Orthorhombic Co7Pd4Ni5 from first principles

The starting structure is that of Co (P6_3/mmc), with 1/4 of the Co replaced by Pd and 5/16 of the Co replaced by Ni in one ordered arrangement.

We optimised the atoms and lattice with plane-wave PBEsol in our DFT code, keeping the symmetry. We then ran SCAN+rVV10 (VASP) on the result. For comparison we relaxed it with the machine-learned potential PET-OMat-S and r2SCAN (our DFT code).

Computing times, on virtual CPUs of a shared AMD EPYC server
Method | k-points | One run
PBEsol (our DFT code) | 13×8×2 | 2.3 min on 6 CPUs
SCAN+rVV10 (VASP) | 13×8×2 | not given
r2SCAN (our DFT code) | 13×8×2 | 1.8 min on 6 CPUs
HSE06 (our DFT code) | 12×8×2 | 5.1 min on 16 CPUs
PET-OMat-S | n/a | under 1 s on 1 CPU
One run is the wall time to compute the 16-atom cell from scratch, at fixed geometry with those k-points, plus any analysis of its bands, orbitals and charges, which differs between methods.

SCAN+rVV10 is the meta-GGA SCAN with nonlocal correlation for dispersion forces. The density of states is a broadened average over interpolated bands, and can be 20% or more from the value at the Fermi level itself. The spins were started parallel, and another order may lie lower.

data_Co7Pd4Ni5
_symmetry_space_group_name_H-M 'Pmm2'
_symmetry_Int_Tables_number 25
_cell_length_a 2.569
_cell_length_b 4.119
_cell_length_c 17.536
_cell_angle_alpha 90
_cell_angle_beta 90
_cell_angle_gamma 90
loop_
_atom_site_label
_atom_site_fract_x
_atom_site_fract_y
_atom_site_fract_z
Co1 0.5 0.5 0.9182
Co2 0 0 0.7026
Co3 0.5 0 0.5851
Co4 0.5 0 0.3332
Co5 0 0 0.2151
Co6 0 0.5 0.0427
Co7 0.5 0 0.0867
Ni1 0.5 0 0.8303
Ni2 0.5 0.5 0.6644
Ni3 0.5 0.5 0.4128
Ni4 0 0 0.4529
Ni5 0 0.5 0.2976
Pd1 0 0 0.9587
Pd2 0 0.5 0.7904
Pd3 0 0.5 0.5385
Pd4 0.5 0.5 0.1709

Method | Formation energy (eV/atom) | Bulk modulus (GPa) | Density of states within 0.4 eV of E_F (states/eV per atom)
PBEsol | 0.069 | n/a | 1.14
PET-OMat-S | 0.059 | 167 | n/a
SCAN+rVV10 | n/a | n/a | 0.95
r2SCAN | 0.061 | n/a | 0.99

At 0 K, PET-OMat-S finds no imaginary vibration at the zone centre. In PBEsol it is unstable against its elements.